Relaxed structures: In6Al2P5Sb3

One point defect at a time was put into In6Al2P5Sb3: P vacancy (site 4 of 5); In vacancy (site 6 of 6). The perfect cell has 32 atoms. Its lattice was held, and the atoms relaxed.

In6Al2P5Sb3 (Pm), relaxed in r2SCAN (our DFT code):
{"group": "Pm", "cell": {"a": 7.39, "b": 4.268, "c": 14.216, "beta": 99.82}, "sites": [["Al", "1a", 0.2293, 0, 0.2602], ["Al", "1b", 0.2466, 0.5, 0.7451], ["In", "1a", 0.0092, 0, 0.5093], ["In", "1a", 0.4841, 0, 0.9793], ["In", "1a", 0.7514, 0, 0.7484], ["In", "1b", 0.0017, 0.5, 0.9795], ["In", "1b", 0.5038, 0.5, 0.5166], ["In", "1b", 0.7716, 0.5, 0.2581], ["P", "1a", 0.4152, 0, 0.7954], ["P", "1a", 0.6932, 0, 0.5665], ["P", "1a", 0.9516, 0, 0.3227], ["P", "1b", 0.1906, 0.5, 0.5751], ["P", "1b", 0.9506, 0.5, 0.7989], ["Sb", "1a", 0.1854, 0, 0.0708], ["Sb", "1b", 0.427, 0.5, 0.3176], ["Sb", "1b", 0.6889, 0.5, 0.0567]]}

In6Al2P5Sb3 (Pm), relaxed in PBEsol (our DFT code):
{"group": "Pm", "cell": {"a": 7.353, "b": 4.248, "c": 14.151, "beta": 99.88}, "sites": [["Al", "1a", 0.2474, 0, 0.7453], ["Al", "1b", 0.2283, 0.5, 0.2607], ["In", "1a", 0.0027, 0, 0.9788], ["In", "1a", 0.5035, 0, 0.5167], ["In", "1a", 0.7716, 0, 0.258], ["In", "1b", 0.0087, 0.5, 0.5096], ["In", "1b", 0.4844, 0.5, 0.979], ["In", "1b", 0.7513, 0.5, 0.7486], ["P", "1a", 0.1901, 0, 0.5747], ["P", "1a", 0.95, 0, 0.7984], ["P", "1b", 0.4159, 0.5, 0.7951], ["P", "1b", 0.6928, 0.5, 0.5665], ["P", "1b", 0.9499, 0.5, 0.3233], ["Sb", "1a", 0.4273, 0, 0.3176], ["Sb", "1a", 0.69, 0, 0.0567], ["Sb", "1b", 0.186, 0.5, 0.0711]]}

In6Al2P5Sb3 (Pm), relaxed in vdW-DF3-opt1 (Quantum ESPRESSO):
{"group": "Pm", "cell": {"a": 7.374, "b": 4.26, "c": 14.186, "beta": 99.87}, "sites": [["Al", "1a", 0.2475, 0, 0.7454], ["Al", "1b", 0.2293, 0.5, 0.2602], ["In", "1a", 0.0021, 0, 0.9795], ["In", "1a", 0.5037, 0, 0.5164], ["In", "1a", 0.7705, 0, 0.2579], ["In", "1b", 0.0087, 0.5, 0.5091], ["In", "1b", 0.4849, 0.5, 0.9797], ["In", "1b", 0.7512, 0.5, 0.7486], ["P", "1a", 0.1902, 0, 0.5745], ["P", "1a", 0.9498, 0, 0.7988], ["P", "1b", 0.4163, 0.5, 0.7956], ["P", "1b", 0.693, 0.5, 0.5665], ["P", "1b", 0.95, 0.5, 0.3227], ["Sb", "1a", 0.4275, 0, 0.3177], ["Sb", "1a", 0.6897, 0, 0.0568], ["Sb", "1b", 0.1857, 0.5, 0.0705]]}

In6Al2P5Sb3 (Pm), relaxed in r2SCAN+D3(BJ)-ATM (our DFT code):
{"group": "Pm", "cell": {"a": 7.36, "b": 4.252, "c": 14.155, "beta": 99.84}, "sites": [["Al", "1a", 0.2466, 0, 0.7451], ["Al", "1b", 0.2291, 0.5, 0.2603], ["In", "1a", 0.0027, 0, 0.9795], ["In", "1a", 0.5036, 0, 0.5167], ["In", "1a", 0.7713, 0, 0.258], ["In", "1b", 0.0089, 0.5, 0.5092], ["In", "1b", 0.4846, 0.5, 0.9792], ["In", "1b", 0.7511, 0.5, 0.7486], ["P", "1a", 0.1902, 0, 0.5749], ["P", "1a", 0.9504, 0, 0.7988], ["P", "1b", 0.4149, 0.5, 0.7951], ["P", "1b", 0.6931, 0.5, 0.5665], ["P", "1b", 0.9511, 0.5, 0.3228], ["Sb", "1a", 0.4269, 0, 0.3176], ["Sb", "1a", 0.6893, 0, 0.0567], ["Sb", "1b", 0.186, 0.5, 0.071]]}

In6Al2P5Sb3 (Pm), relaxed in HSE03 (our DFT code):
{"group": "Pm", "cell": {"a": 7.387, "b": 4.273, "c": 14.196, "beta": 99.86}, "sites": [["Al", "1a", 0.2466, 0, 0.7454], ["Al", "1b", 0.2297, 0.5, 0.2596], ["In", "1a", 0.0015, 0, 0.9802], ["In", "1a", 0.5036, 0, 0.5163], ["In", "1a", 0.7718, 0, 0.2579], ["In", "1b", 0.0092, 0.5, 0.5092], ["In", "1b", 0.4847, 0.5, 0.98], ["In", "1b", 0.7517, 0.5, 0.7484], ["P", "1a", 0.1904, 0, 0.5749], ["P", "1a", 0.95, 0, 0.7992], ["P", "1b", 0.4159, 0.5, 0.7957], ["P", "1b", 0.693, 0.5, 0.5663], ["P", "1b", 0.9518, 0.5, 0.3226], ["Sb", "1a", 0.4272, 0, 0.3173], ["Sb", "1a", 0.6882, 0, 0.0568], ["Sb", "1b", 0.1847, 0.5, 0.0701]]}

In6Al2P5Sb3 (Pm), relaxed in HSE06 (our DFT code):
{"group": "Pm", "cell": {"a": 7.38, "b": 4.267, "c": 14.176, "beta": 99.84}, "sites": [["Al", "1a", 0.2468, 0, 0.7455], ["Al", "1b", 0.23, 0.5, 0.2595], ["In", "1a", 0.0005, 0, 0.9802], ["In", "1a", 0.5039, 0, 0.5163], ["In", "1a", 0.7721, 0, 0.258], ["In", "1b", 0.0094, 0.5, 0.5092], ["In", "1b", 0.4842, 0.5, 0.9801], ["In", "1b", 0.7518, 0.5, 0.7484], ["P", "1a", 0.1906, 0, 0.5748], ["P", "1a", 0.95, 0, 0.7992], ["P", "1b", 0.4162, 0.5, 0.7958], ["P", "1b", 0.6933, 0.5, 0.5662], ["P", "1b", 0.952, 0.5, 0.3226], ["Sb", "1a", 0.4276, 0, 0.3173], ["Sb", "1a", 0.6875, 0, 0.057], ["Sb", "1b", 0.184, 0.5, 0.0699]]}

A neutral P vacancy (site 4 of 5) in In6Al2P5Sb3 (Pm), 32-atom cell, relaxed in r2SCAN (our DFT code):
31
Lattice="-7.3897 4.2682 -0.01 7.3897 4.2682 0.01 2.4444 -4.2682 -14.0039" pbc="T T T"
In 6.229 2.134 -13.675
In 2.427 -0.038 -13.644
In -1.166 2.134 -13.643
In 2.427 4.306 -13.644
P 2.446 -0.099 -11.103
P -0.981 2.134 -11.082
P 6.308 2.134 -11.111
P 2.446 4.367 -11.103
In 3.653 2.134 -10.464
Al 0.118 -0.024 -10.444
Al 0.118 4.292 -10.444
In -3.457 2.134 -9.968
P -0.02 0.044 -8.063
P -0.02 4.224 -8.063
P 3.699 2.134 -7.924
In -2.632 0.222 -7.554
In 4.758 -0.222 -7.544
In 1.25 2.134 -7.132
In 8.035 2.134 -6.966
Sb -2.424 4.236 -4.654
Sb 4.965 4.301 -4.644
P 1.107 2.134 -4.523
P 1.07 6.402 -4.455
In 2.329 0.019 -3.655
Al -1.126 2.134 -3.699
Al 6.201 2.134 -3.672
In 2.329 4.249 -3.655
Sb -1.181 2.134 -1.015
Sb -1.168 6.402 -0.95
Sb -4.92 4.274 -0.822
Sb 2.47 4.262 -0.812

A neutral P vacancy (site 4 of 5) in In6Al2P5Sb3 (Pm), 32-atom cell, relaxed in PBEsol (our DFT code):
31
Lattice="-7.3534 4.2482 -0.0063 7.3534 4.2482 0.0063 2.4392 -4.2482 -13.9396" pbc="T T T"
In 2.422 -0.038 -13.568
In -1.149 2.124 -13.574
In 6.202 2.124 -13.607
In 2.422 4.286 -13.568
P 6.274 2.124 -11.054
P 2.448 -0.101 -11.039
P -0.972 2.124 -11.024
P 2.448 4.349 -11.039
Al 0.119 -0.026 -10.396
In 3.642 2.124 -10.403
Al 0.119 4.274 -10.396
In -3.438 2.124 -9.935
P -0.025 0.051 -8.02
P -0.025 4.197 -8.02
P 3.702 2.124 -7.872
In 4.728 -0.249 -7.524
In -2.626 0.249 -7.531
In 1.255 2.124 -7.104
In 7.996 2.124 -6.937
Sb -2.412 4.215 -4.65
Sb 4.942 4.281 -4.643
P 1.11 2.124 -4.507
P 1.076 6.372 -4.434
Al -1.119 2.124 -3.684
Al 6.171 2.124 -3.665
In 2.322 0.02 -3.645
In 2.322 4.228 -3.645
Sb -1.176 2.124 -1.007
Sb -1.158 6.372 -0.946
Sb 2.456 4.241 -0.814
Sb -4.897 4.256 -0.82

A neutral P vacancy (site 4 of 5) in In6Al2P5Sb3 (Pm), 32-atom cell, relaxed in vdW-DF3-opt1 (Quantum ESPRESSO):
31
Lattice="-7.3744 4.2595 -0.0072 7.3744 4.2595 0.0072 2.4445 -4.2595 -13.9733" pbc="T T T"
In 2.431 -0.037 -13.612
In -1.162 2.13 -13.619
In 6.217 2.13 -13.647
In 2.431 4.297 -13.612
P 2.45 -0.1 -11.073
P -0.986 2.13 -11.06
P 6.285 2.13 -11.086
P 2.45 4.36 -11.073
Al 0.113 -0.025 -10.422
In 3.648 2.13 -10.432
Al 0.113 4.284 -10.422
In -3.458 2.13 -9.955
P -0.031 0.051 -8.035
P -0.031 4.209 -8.035
P 3.712 2.13 -7.892
In 4.731 -0.255 -7.525
In -2.643 0.255 -7.533
In 1.258 2.13 -7.122
In 8.069 2.13 -6.968
Sb -2.419 4.227 -4.652
Sb 4.956 4.292 -4.644
P 1.114 2.13 -4.516
P 1.088 6.389 -4.445
In 2.336 0.021 -3.65
Al -1.125 2.13 -3.686
Al 6.191 2.13 -3.672
In 2.336 4.239 -3.65
Sb -1.179 2.13 -1.003
Sb -1.165 6.389 -0.945
Sb -4.911 4.265 -0.825
Sb 2.464 4.254 -0.817

A neutral P vacancy (site 4 of 5) in In6Al2P5Sb3 (Pm), 32-atom cell, relaxed in r2SCAN+D3(BJ)-ATM (our DFT code):
31
Lattice="-7.3596 4.2519 -0.0088 7.3596 4.2519 0.0088 2.4367 -4.2519 -13.9442" pbc="T T T"
In 2.418 -0.038 -13.583
In -1.16 2.126 -13.582
In 6.207 2.126 -13.615
In 2.418 4.29 -13.583
P 2.438 -0.101 -11.051
P 6.283 2.126 -11.06
P 2.438 4.353 -11.051
P -0.979 2.126 -11.031
Al 0.116 -0.024 -10.398
In 3.641 2.126 -10.42
Al 0.116 4.276 -10.398
In -3.445 2.126 -9.918
P -0.02 0.046 -8.026
P -0.02 4.206 -8.026
P 3.691 2.126 -7.887
In 4.734 -0.231 -7.515
In -2.626 0.231 -7.524
In 1.249 2.126 -7.103
In 8.016 2.126 -6.942
Sb -2.414 4.218 -4.638
Sb 4.946 4.286 -4.63
P 1.106 2.126 -4.504
P 1.072 6.378 -4.437
Al -1.119 2.126 -3.685
Al 6.177 2.126 -3.663
In 2.322 0.019 -3.64
In 2.322 4.233 -3.64
Sb -1.176 2.126 -1.014
Sb -1.165 6.378 -0.952
Sb 2.459 4.246 -0.81
Sb -4.9 4.258 -0.819

A neutral P vacancy (site 4 of 5) in In6Al2P5Sb3 (Pm), 32-atom cell, relaxed in HSE06 (our DFT code):
31
Lattice="-7.38 4.2672 -0.0102 7.38 4.2672 0.0102 2.4407 -4.2672 -13.964" pbc="T T T"
In 6.228 2.134 -13.654
In 2.434 -0.038 -13.623
In -1.165 2.134 -13.622
In 2.434 4.305 -13.623
P 2.448 -0.096 -11.08
P -0.983 2.134 -11.06
P 6.298 2.134 -11.089
P 2.448 4.363 -11.08
Al 0.116 -0.028 -10.421
In 3.655 2.134 -10.442
Al 0.116 4.295 -10.421
In -3.459 2.134 -9.977
P -0.019 0.042 -8.04
P -0.019 4.225 -8.04
P 3.681 2.134 -7.907
In 4.762 -0.202 -7.504
In -2.618 0.202 -7.515
In 1.237 2.134 -7.102
In 8 2.134 -6.931
Sb -2.425 4.234 -4.628
Sb 4.955 4.3 -4.618
P 1.106 2.134 -4.505
P 1.069 6.401 -4.435
Al -1.127 2.134 -3.677
In 2.32 0.02 -3.634
Al 6.191 2.134 -3.645
In 2.32 4.247 -3.634
Sb -1.175 2.134 -1.004
Sb -1.169 6.401 -0.936
Sb -4.907 4.271 -0.817
Sb 2.473 4.263 -0.807

A neutral In vacancy (site 6 of 6) in In6Al2P5Sb3 (Pm), 32-atom cell, spin-polarized, relaxed in r2SCAN (our DFT code):
31
Lattice="-7.3897 4.2682 -0.01 7.3897 4.2682 0.01 2.4444 -4.2682 -14.0039" pbc="T T T"
In -1.213 2.134 -13.676
In 2.417 0.011 -13.639
In 6.199 2.134 -13.634
In 2.417 4.257 -13.639
P -1.132 2.134 -11.152
P 2.337 -0.006 -11.139
P 6.272 2.134 -11.09
P 2.337 4.275 -11.139
Al 0.006 0.022 -10.402
In 3.671 2.134 -10.397
Al 0.006 4.247 -10.402
In -3.702 2.134 -10.337
P -0.023 0.078 -8.061
P -0.023 4.19 -8.061
P 3.701 2.134 -7.866
P -3.85 2.134 -7.84
In -2.453 0.069 -7.259
In 4.936 -0.069 -7.249
In 1.209 2.134 -7.142
P 1.105 6.402 -4.732
P 1.161 2.134 -4.518
Sb -2.388 4.285 -4.445
Sb 5.002 4.251 -4.435
In 2.262 -0.098 -3.756
In 2.262 4.367 -3.756
Al -1.056 2.134 -3.702
Al -0.975 6.402 -3.699
Sb -1.182 2.134 -0.997
Sb -1.202 6.402 -1.009
Sb -4.946 4.255 -0.893
Sb 2.443 4.281 -0.883

A neutral In vacancy (site 6 of 6) in In6Al2P5Sb3 (Pm), 32-atom cell, spin-polarized, relaxed in PBEsol (our DFT code):
31
Lattice="-7.3534 4.2482 -0.0063 7.3534 4.2482 0.0063 2.4392 -4.2482 -13.9396" pbc="T T T"
In -1.206 2.124 -13.574
In 6.156 2.124 -13.564
In 2.408 0.008 -13.549
In 2.408 4.241 -13.549
P 2.338 -0.007 -11.063
P -1.119 2.124 -11.055
P 2.338 4.255 -11.063
P 6.242 2.124 -11.037
Al 0.007 0.011 -10.3
In -3.675 2.124 -10.257
In 3.669 2.124 -10.325
Al 0.007 4.238 -10.3
P 0.066 -0.085 -7.964
P 0.066 4.333 -7.964
P -3.851 2.124 -7.76
P 3.671 2.124 -7.801
In 4.968 -0.068 -7.261
In -2.385 0.068 -7.268
In 1.129 2.124 -7.19
P 1.093 6.372 -4.805
P 1.142 2.124 -4.55
Sb 4.959 4.224 -4.436
Sb -2.395 4.272 -4.442
In 2.221 -0.097 -3.783
In 2.221 4.345 -3.783
Al -1.06 2.124 -3.706
Al -0.956 6.372 -3.697
Sb -1.179 2.124 -1.001
Sb -1.195 6.372 -1.006
Sb -4.929 4.246 -0.918
Sb 2.424 4.251 -0.912

A neutral In vacancy (site 6 of 6) in In6Al2P5Sb3 (Pm), 32-atom cell, spin-polarized, relaxed in r2SCAN+D3(BJ)-ATM (our DFT code):
31
Lattice="-7.3596 4.2519 -0.0088 7.3596 4.2519 0.0088 2.4367 -4.2519 -13.9442" pbc="T T T"
In 2.409 0.011 -13.577
In -1.206 2.126 -13.612
In 6.174 2.126 -13.574
In 2.409 4.241 -13.577
P 2.332 -0.007 -11.087
P -1.123 2.126 -11.091
P 2.332 4.258 -11.087
P 6.251 2.126 -11.04
Al 0.01 0.017 -10.346
In -3.685 2.126 -10.282
In 3.662 2.126 -10.349
Al 0.01 4.235 -10.346
P -0.005 0.045 -8.009
P -0.005 4.207 -8.009
P -3.854 2.126 -7.789
P 3.687 2.126 -7.825
In 4.923 -0.073 -7.226
In -2.437 0.073 -7.235
In 1.198 2.126 -7.12
P 1.095 6.378 -4.748
P 1.156 2.126 -4.503
Sb 4.977 4.235 -4.417
Sb -2.382 4.269 -4.426
In 2.246 -0.103 -3.755
In 2.246 4.355 -3.755
Al -1.053 2.126 -3.689
Al -0.969 6.378 -3.694
Sb -1.179 2.126 -0.996
Sb -1.196 6.378 -1.012
Sb -4.927 4.239 -0.898
Sb 2.433 4.265 -0.889
